Relaxed structures: NaSO2

Films of NaSO2 with (001) faces were cut to different thicknesses. Each has the bulk's composition, and bare surfaces. The in-plane lattice was held at the bulk's, and all atoms relaxed.

NaSO2 (P2/c), relaxed in PBEsol (Quantum ESPRESSO):
{"group": "P2/c", "cell": {"a": 6.43, "b": 6.475, "c": 6.62, "beta": 118.89}, "sites": [["Na", "4g", 0.2352, 0.154, 0.0232], ["O", "4g", 0.1836, 0.1875, 0.6449], ["O", "4g", 0.3872, 0.2482, 0.4141], ["S", "4g", 0.3103, 0.3489, 0.5745]]}

The (001) surface of NaSO2 (P2/c), 5.8 Å film, relaxed in PBEsol (Quantum ESPRESSO):
16
Lattice="6.4297 0 0 0 6.4777 0 0 0 17.5434" pbc="T T F"
O 2.075 1.252 6.966
O 5.29 5.226 6.967
Na 6.306 0.867 7.328
Na 3.091 5.611 7.328
S 2.956 2.268 7.68
S 6.17 4.209 7.68
O 4.245 1.567 8.093
O 1.03 4.91 8.093
O 0.58 1.567 9.451
O 3.794 4.91 9.451
S 1.869 2.268 9.864
S 5.084 4.209 9.864
Na 4.948 0.867 10.215
Na 1.733 5.611 10.215
O 2.749 1.252 10.577
O 5.964 5.226 10.577

The (001) surface of NaSO2 (P2/c), 8.6 Å film, relaxed in PBEsol (Quantum ESPRESSO):
24
Lattice="6.4297 0 0 0 6.4777 0 0 0 20.4242" pbc="T T F"
O 2.203 1.178 6.531
S 3.272 2.248 6.728
O 5.403 5.235 6.94
Na 3.179 5.631 7.299
Na 0.107 0.904 7.456
O 4.341 1.741 7.699
S 6.322 4.322 7.73
O 1.079 5.156 8.215
O 4.053 5.369 9.463
O 0.341 1.684 9.657
S 5.05 4.255 9.805
Na 4.541 1.168 10.019
Na 1.891 5.31 10.405
S 1.383 2.222 10.619
O 6.092 4.794 10.767
O 2.38 1.108 10.961
O 5.353 1.322 12.209
S 0.11 2.156 12.694
O 2.091 4.737 12.725
Na 6.325 5.574 12.968
Na 3.253 0.847 13.125
O 1.03 1.243 13.484
S 3.16 4.23 13.696
O 4.23 5.299 13.894

The (001) surface of NaSO2 (P2/c), 11.5 Å film, relaxed in PBEsol (Quantum ESPRESSO):
32
Lattice="6.4297 0 0 0 6.4777 0 0 0 23.305" pbc="T T F"
O 2.21 1.179 6.575
S 3.243 2.253 6.896
O 5.373 5.182 6.883
Na 3.161 5.601 7.258
Na 0.106 0.866 7.454
S 6.3 4.281 7.677
O 4.358 1.665 7.761
O 1.044 5.132 8.165
O 4.006 5.296 9.407
O 0.44 1.567 9.696
S 5.02 4.199 9.749
Na 4.642 1.039 10.081
Na 1.832 5.407 10.362
S 1.454 2.215 10.623
O 6.054 4.77 10.699
O 2.494 1.167 11.029
O 5.547 1.167 12.276
O 1.987 4.77 12.606
S 0.157 2.215 12.682
Na 6.208 5.407 12.943
Na 3.399 1.039 13.224
O 1.171 1.567 13.609
S 3.021 4.199 13.556
O 4.035 5.296 13.898
O 0.567 5.132 15.14
O 3.682 1.665 15.544
S 1.74 4.281 15.628
Na 1.505 0.866 15.851
Na 4.88 5.601 16.047
S 4.798 2.253 16.409
O 2.667 5.182 16.422
O 5.831 1.179 16.731

The (001) surface of NaSO2 (P2/c), 14.4 Å film, relaxed in PBEsol (Quantum ESPRESSO):
40
Lattice="6.4297 0 0 0 6.4777 0 0 0 26.1858" pbc="T T F"
O 2.212 1.282 6.535
S 3.266 2.354 6.795
O 5.405 5.305 6.907
Na 3.191 5.726 7.273
Na 0.115 0.981 7.444
O 4.355 1.799 7.717
S 6.329 4.396 7.697
O 1.083 5.237 8.179
O 4.055 5.437 9.431
O 0.39 1.737 9.655
S 5.056 4.327 9.774
Na 4.582 1.212 10.038
Na 1.884 5.437 10.366
S 1.416 2.306 10.617
O 6.096 4.873 10.733
O 2.42 1.214 10.992
O 5.443 1.293 12.215
O 2.139 4.947 12.642
S 0.097 2.277 12.654
Na 6.335 5.583 12.982
Na 3.314 0.895 13.204
O 1.08 1.531 13.543
S 3.122 4.201 13.532
O 4.206 5.185 13.971
O 0.799 5.263 15.194
O 3.553 1.604 15.452
S 1.803 4.172 15.568
Na 1.335 1.04 15.82
Na 5.067 5.266 16.148
S 4.593 2.15 16.412
O 2.829 4.741 16.53
O 5.594 1.041 16.755
O 2.136 1.241 18.007
S 3.32 2.081 18.489
O 5.294 4.678 18.469
Na 3.104 5.497 18.742
Na 0.029 0.751 18.912
O 4.243 1.173 19.279
S 6.383 4.123 19.391
O 1.007 5.195 19.651
